Relaxed structures: In2AlP2As

One point defect at a time was put into In2AlP2As: In vacancy (site 1 of 4); Al-on-In antisite (site 3 of 4). The perfect cell has 48 atoms. Its lattice was held, and the atoms relaxed.

A neutral In vacancy (site 1 of 4) in In2AlP2As (P3m1), 48-atom cell, relaxed in r2SCAN:
{"group": "P3m1", "cell": {"a": 8.232, "c": 20.252}, "sites": [["Al", "1a", 0, 0, 0.6722], ["Al", "1b", "1/3", "2/3", 0.9934], ["Al", "3d", 0.3302, 0.1651, 0.9973], ["Al", "3d", 0.5002, 0.0003, 0.6725], ["As", "1b", "1/3", "2/3", 0.1142], ["As", "1c", "2/3", "1/3", 0.4603], ["As", "3d", 0.1665, 0.3329, 0.4588], ["As", "3d", 0.2876, 0.1438, 0.1187], ["In", "1b", "1/3", "2/3", 0.5106], ["In", "1c", "2/3", "1/3", 0.3292], ["In", "1c", "2/3", "1/3", 0.8364], ["In", "3d", 0.1614, 0.3228, 0.3264], ["In", "3d", 0.1666, 0.3333, 0.8336], ["In", "3d", 0.3321, 0.1661, 0.5112], ["In", "3d", 0.5053, 0.0106, 0.1592], ["P", "1a", 0, 0, 0.2763], ["P", "1a", 0, 0, 0.7887], ["P", "1b", "1/3", "2/3", 0.638], ["P", "1c", "2/3", "1/3", 0.9638], ["P", "3d", 0.001, 0.5005, 0.2863], ["P", "3d", 0.1665, 0.333, 0.9601], ["P", "3d", 0.3332, 0.1666, 0.6381], ["P", "3d", 0.5006, 0.0013, 0.7892]]}

A neutral In vacancy (site 1 of 4) in In2AlP2As (P3m1), 48-atom cell, relaxed in PBEsol:
{"group": "P3m1", "cell": {"a": 8.206, "c": 20.163}, "sites": [["Al", "1a", 0, 0, 0.6721], ["Al", "1b", "1/3", "2/3", 0.9933], ["Al", "3d", 0.3293, 0.1646, 0.9986], ["Al", "3d", 0.5001, 0.0003, 0.6725], ["As", "1b", "1/3", "2/3", 0.1148], ["As", "1c", "2/3", "1/3", 0.4602], ["As", "3d", 0.1662, 0.3324, 0.4576], ["As", "3d", 0.2751, 0.1376, 0.1207], ["In", "1b", "1/3", "2/3", 0.5098], ["In", "1c", "2/3", "1/3", 0.3289], ["In", "1c", "2/3", "1/3", 0.8377], ["In", "3d", 0.1598, 0.3197, 0.3248], ["In", "3d", 0.1666, 0.3332, 0.8339], ["In", "3d", 0.3315, 0.1658, 0.5111], ["In", "3d", 0.5071, 0.0143, 0.1587], ["P", "1a", 0, 0, 0.2708], ["P", "1a", 0, 0, 0.7892], ["P", "1b", "1/3", "2/3", 0.6376], ["P", "1c", "2/3", "1/3", 0.9656], ["P", "3d", 0.001, 0.5005, 0.2858], ["P", "3d", 0.1663, 0.3327, 0.9606], ["P", "3d", 0.3331, 0.1665, 0.6381], ["P", "3d", 0.5009, 0.0018, 0.7899]]}

A neutral Al-on-In antisite (site 3 of 4) in In2AlP2As (P3m1), 48-atom cell, relaxed in r2SCAN:
{"group": "P3m1", "cell": {"a": 8.232, "c": 20.252}, "sites": [["Al", "1a", 0, 0, 0.5112], ["Al", "1a", 0, 0, 0.9923], ["Al", "1c", "2/3", "1/3", 0.6711], ["Al", "3d", 0.1659, 0.3319, 0.6695], ["Al", "3d", 0.5001, 0.0002, 0.9925], ["As", "1a", 0, 0, 0.113], ["As", "1b", "1/3", "2/3", 0.4613], ["As", "3d", 0.3175, 0.1587, 0.4651], ["As", "3d", 0.5006, 0.0012, 0.1136], ["In", "1b", "1/3", "2/3", 0.3317], ["In", "1b", "1/3", "2/3", 0.8303], ["In", "1c", "2/3", "1/3", 0.1652], ["In", "3d", 0.1665, 0.3331, 0.1629], ["In", "3d", 0.3308, 0.1654, 0.3346], ["In", "3d", 0.3331, 0.1666, 0.8316], ["In", "3d", 0.5003, 0.0006, 0.5109], ["P", "1a", 0, 0, 0.6306], ["P", "1b", "1/3", "2/3", 0.9581], ["P", "1c", "2/3", "1/3", 0.2919], ["P", "1c", "2/3", "1/3", 0.7877], ["P", "3d", 0.1659, 0.3318, 0.7864], ["P", "3d", 0.1663, 0.3325, 0.2887], ["P", "3d", 0.3333, 0.1666, 0.9586], ["P", "3d", 0.5001, 0.0002, 0.6375]]}

A neutral Al-on-In antisite (site 3 of 4) in In2AlP2As (P3m1), 48-atom cell, relaxed in PBEsol:
{"group": "P3m1", "cell": {"a": 8.206, "c": 20.163}, "sites": [["Al", "1a", 0, 0, 0.5115], ["Al", "1a", 0, 0, 0.9918], ["Al", "1c", "2/3", "1/3", 0.6709], ["Al", "3d", 0.1659, 0.3318, 0.6693], ["Al", "3d", 0.5001, 0.0002, 0.992], ["As", "1a", 0, 0, 0.113], ["As", "1b", "1/3", "2/3", 0.4613], ["As", "3d", 0.3178, 0.1589, 0.465], ["As", "3d", 0.5007, 0.0013, 0.1137], ["In", "1b", "1/3", "2/3", 0.3317], ["In", "1b", "1/3", "2/3", 0.8302], ["In", "1c", "2/3", "1/3", 0.1655], ["In", "3d", 0.1666, 0.3331, 0.163], ["In", "3d", 0.3308, 0.1654, 0.3344], ["In", "3d", 0.3331, 0.1666, 0.8316], ["In", "3d", 0.5004, 0.0008, 0.5111], ["P", "1a", 0, 0, 0.631], ["P", "1b", "1/3", "2/3", 0.9579], ["P", "1c", "2/3", "1/3", 0.292], ["P", "1c", "2/3", "1/3", 0.7878], ["P", "3d", 0.1659, 0.3319, 0.7866], ["P", "3d", 0.1663, 0.3326, 0.2888], ["P", "3d", 0.3333, 0.1666, 0.9585], ["P", "3d", 0.5001, 0.0002, 0.6377]]}
